Relaxed structures: BaZrO3

In BaZrO3, one Ba atom in 8 was replaced by Na, Cs or Lu. All runs used one cell of 40 atoms, in which the atoms and the lattice relaxed.

BaZrO3 (Pm-3m), relaxed in r2SCAN+SOC (our DFT code):
{"group": "Pm-3m", "cell": {"a": 4.205}, "sites": [["Ba", "1a", 0, 0, 0], ["O", "3c", 0, 0.5, 0.5], ["Zr", "1b", 0.5, 0.5, 0.5]]}

Na substituting for Ba in BaZrO3 (Pm-3m), 1 in 8, relaxed in r2SCAN (our DFT code):
{"group": "Pm-3m", "cell": {"a": 8.398}, "sites": [["Ba", "1b", 0.5, 0.5, 0.5], ["Ba", "3c", 0, 0.5, 0.5], ["Ba", "3d", 0, 0, 0.5], ["Na", "1a", 0, 0, 0], ["O", "12i", 0, 0.2536, 0.2536], ["O", "12j", 0.2505, 0.2505, 0.5], ["Zr", "8g", 0.2483, 0.2483, 0.2483]]}

Na substituting for Ba in BaZrO3 (Pm-3m), 1 in 8, relaxed in PBEsol (our DFT code):
{"group": "Pm-3m", "cell": {"a": 8.352}, "sites": [["Ba", "1b", 0.5, 0.5, 0.5], ["Ba", "3c", 0, 0.5, 0.5], ["Ba", "3d", 0, 0, 0.5], ["Na", "1a", 0, 0, 0], ["O", "12i", 0, 0.2542, 0.2542], ["O", "12j", 0.2508, 0.2508, 0.5], ["Zr", "8g", 0.2486, 0.2486, 0.2486]]}

Na substituting for Ba in BaZrO3 (Pm-3m), 1 in 8, relaxed in r2SCAN+SOC (our DFT code):
{"group": "Pm-3m", "cell": {"a": 8.398}, "sites": [["Ba", "1b", 0.5, 0.5, 0.5], ["Ba", "3c", 0, 0.5, 0.5], ["Ba", "3d", 0, 0, 0.5], ["Na", "1a", 0, 0, 0], ["O", "12i", 0, 0.2536, 0.2536], ["O", "12j", 0.2505, 0.2505, 0.5], ["Zr", "8g", 0.2483, 0.2483, 0.2483]]}

Cs substituting for Ba in BaZrO3 (Pm-3m), 1 in 8, relaxed in r2SCAN (our DFT code):
{"group": "Pm-3m", "cell": {"a": 8.428}, "sites": [["Ba", "1b", 0.5, 0.5, 0.5], ["Ba", "3c", 0, 0.5, 0.5], ["Ba", "3d", 0, 0, 0.5], ["Cs", "1a", 0, 0, 0], ["O", "12i", 0, 0.2581, 0.2581], ["O", "12j", 0.2522, 0.2522, 0.5], ["Zr", "8g", 0.25, 0.25, 0.25]]}

Cs substituting for Ba in BaZrO3 (Pm-3m), 1 in 8, relaxed in PBEsol (our DFT code):
{"group": "Pm-3m", "cell": {"a": 8.378}, "sites": [["Ba", "1b", 0.5, 0.5, 0.5], ["Ba", "3c", 0, 0.5, 0.5], ["Ba", "3d", 0, 0, 0.5], ["Cs", "1a", 0, 0, 0], ["O", "12i", 0, 0.2584, 0.2584], ["O", "12j", 0.2524, 0.2524, 0.5], ["Zr", "8g", 0.25, 0.25, 0.25]]}

Cs substituting for Ba in BaZrO3 (Pm-3m), 1 in 8, relaxed in r2SCAN+SOC (our DFT code):
{"group": "Pm-3m", "cell": {"a": 8.428}, "sites": [["Ba", "1b", 0.5, 0.5, 0.5], ["Ba", "3c", 0, 0.5, 0.5], ["Ba", "3d", 0, 0, 0.5], ["Cs", "1a", 0, 0, 0], ["O", "12i", 0, 0.2581, 0.2581], ["O", "12j", 0.2522, 0.2522, 0.5], ["Zr", "8g", 0.25, 0.25, 0.25]]}

Cs substituting for Ba in BaZrO3 (Pm-3m), 1 in 8, relaxed in optB88-vdW (CP2K):
{"group": "Pm-3m", "cell": {"a": 8.493}, "sites": [["Ba", "1b", 0.5, 0.5, 0.5], ["Ba", "3c", 0, 0.5, 0.5], ["Ba", "3d", 0, 0, 0.5], ["Cs", "1a", 0, 0, 0], ["O", "12i", 0, 0.2582, 0.2582], ["O", "12j", 0.2519, 0.2519, 0.5], ["Zr", "8g", 0.2499, 0.2499, 0.2499]]}

Lu substituting for Ba in BaZrO3 (Pm-3m), 1 in 8, relaxed in r2SCAN (our DFT code):
40
Lattice="8.3859 -0.0001 0 -0.0001 8.3704 0 0 0 8.4029" pbc="T T T"
O 8.383 6.528 1.879
O 8.383 1.733 1.95
O 4.19 2.245 1.968
O 1.905 4.161 2.017
O 6.476 4.161 2.019
Zr 2.109 2.082 2.112
Zr 6.272 2.083 2.112
Zr 2.08 6.312 2.077
Zr 6.301 6.312 2.077
O 4.19 6.114 2.244
O 2.293 8.368 2.19
O 6.088 8.367 2.188
O 2.045 2.153 4.198
O 6.336 2.151 4.198
Ba 4.19 4.235 4.198
Ba 8.383 4.223 4.198
O 1.927 6.206 4.198
O 6.453 6.207 4.198
Ba 4.191 8.285 4.198
Ba 8.384 8.328 4.198
O 4.19 6.114 6.152
O 2.293 8.368 6.206
O 6.088 8.367 6.208
Zr 2.109 2.082 6.284
Zr 6.272 2.083 6.284
Zr 2.08 6.312 6.319
Zr 6.301 6.312 6.319
O 8.383 1.733 6.446
O 4.19 2.245 6.428
O 1.905 4.161 6.379
O 6.476 4.161 6.377
O 8.383 6.528 6.517
Lu 8.383 0.63 8.399
O 1.859 1.821 8.399
O 6.522 1.822 8.399
Ba 4.19 4.289 8.399
Ba 8.383 4.365 8.399
O 2.294 6.294 8.399
O 6.086 6.292 8.399
Ba 4.19 8.365 8.399

Lu substituting for Ba in BaZrO3 (Pm-3m), 1 in 8, relaxed in PBEsol (our DFT code):
40
Lattice="8.2963 0 0 0 8.2836 0 0 0 8.343" pbc="T T T"
O 8.294 6.672 1.649
O 4.146 2.283 1.904
O 8.294 1.654 2.001
O 1.813 4.132 1.992
O 6.478 4.132 1.992
Zr 2.074 2.051 2.082
Zr 6.217 2.051 2.082
Zr 2.05 6.254 2.059
Zr 6.242 6.254 2.059
O 2.337 8.281 2.193
O 5.954 8.281 2.193
O 4.146 6.013 2.295
O 2.075 2.143 4.168
O 6.216 2.143 4.168
Ba 4.145 4.14 4.168
Ba 8.294 4.092 4.168
O 1.776 6.145 4.168
O 6.517 6.146 4.168
Ba 4.146 8.209 4.168
Ba 8.294 8.256 4.168
O 4.146 6.013 6.041
O 2.337 8.281 6.143
O 5.954 8.281 6.143
O 8.294 1.654 6.335
Zr 2.074 2.051 6.254
Zr 6.217 2.051 6.254
O 1.813 4.132 6.344
O 6.478 4.132 6.344
Zr 2.05 6.254 6.277
Zr 6.242 6.254 6.277
O 4.146 2.283 6.432
O 8.294 6.672 6.687
Ba 4.146 0.026 8.339
Lu 8.294 0.411 8.339
O 1.8 1.735 8.339
O 6.492 1.735 8.339
Ba 4.146 4.261 8.339
Ba 8.294 4.292 8.339
O 2.35 6.234 8.339
O 5.942 6.234 8.339

Lu substituting for Ba in BaZrO3 (Pm-3m), 1 in 8, relaxed in r2SCAN+SOC (our DFT code):
{"group": "Pmm2", "cell": {"a": 8.387, "b": 8.404, "c": 8.372}, "sites": [["Ba", "1a", 0, 0, 0.4782], ["Ba", "1b", 0, 0.5, 0.0051], ["Ba", "1b", 0, 0.5, 0.4949], ["Ba", "1c", 0.5, 0, 0.0008], ["Ba", "1c", 0.5, 0, 0.4876], ["Ba", "1d", 0.5, 0.5, 0.0103], ["Ba", "1d", 0.5, 0.5, 0.4936], ["Lu", "1a", 0, 0, 0.9234], ["O", "2e", 0.222, 0, 0.7822], ["O", "2e", 0.2731, 0, 0.248], ["O", "2f", 0.2312, 0.5, 0.2586], ["O", "2f", 0.2439, 0.5, 0.7428], ["O", "2g", 0, 0.2256, 0.2213], ["O", "2g", 0, 0.2323, 0.7926], ["O", "2h", 0.5, 0.2348, 0.7321], ["O", "2h", 0.5, 0.2668, 0.2695], ["O", "4i", 0.2278, 0.2405, 0.503], ["O", "4i", 0.2735, 0.261, 0.0003], ["Zr", "4i", 0.2484, 0.2477, 0.246], ["Zr", "4i", 0.2519, 0.2519, 0.7511]]}
